Trigonal Zn2Pb2As3P from first principles

This crystal was modelled from BeSnAs2 (R3m; itself made from AlAs by substitution) by replacing Sn by Pb, then replacing 25% of the As by P in an ordered pattern, then replacing Be by Zn.

The DFT code relaxed the cell in PBEsol, with the DFT code's soft PAW datasets, plane waves to 420 eV, Gaussian smearing of 0.1 eV. A copy was also relaxed with the machine-learned potential PET-MAD-S 1.6 and r2SCAN.

Computing times, on virtual CPUs of a shared Intel Xeon (Granite Rapids) server
Method | k-points | One run
PBEsol | 6×6×6 | 1.7 min on 1 CPU
r2SCAN | 6×6×6 | 55 s on 1 CPU
PET-MAD-S 1.6 | n/a | under 1 s on 1 CPU
One run is the wall time to compute the 8-atom cell from scratch, at fixed geometry with those k-points, plus any analysis of its bands, orbitals and charges, which differs between methods.

The density of states is a broadened average over interpolated bands, and can be 20% or more from the value at the Fermi level itself. The formation energy's elemental references include orthorhombic P.

Method | Formation energy (eV/atom) | Volume per atom (Å³) | Bulk modulus (GPa) | Density of states at E_F (states/eV per atom)
PBEsol | 0.047 | 25.43 | n/a | 0.13
PET-MAD-S 1.6 | −0.084 | 25.97 | 54 | n/a
r2SCAN | −0.080 | 25.88 | n/a | 0.10

It has no band gap in PBEsol.

At 0 K, PET-MAD-S 1.6 finds no imaginary vibration in a supercell of 32 atoms. In PBEsol it is unstable against its elements.

The crystal is trigonal, R3m (No. 160, hexagonal axes), with a = 4.148 Å, c = 40.968 Å. Its sites are Zn 3a (0, 0, 0.9936), 3a (0, 0, 0.4960); P 3a (0, 0, 0.3188); As 3a (0, 0, 0.8192), 3a (0, 0, 0.0557), 3a (0, 0, 0.5576); Pb 3a (0, 0, 0.2556), 3a (0, 0, 0.7535).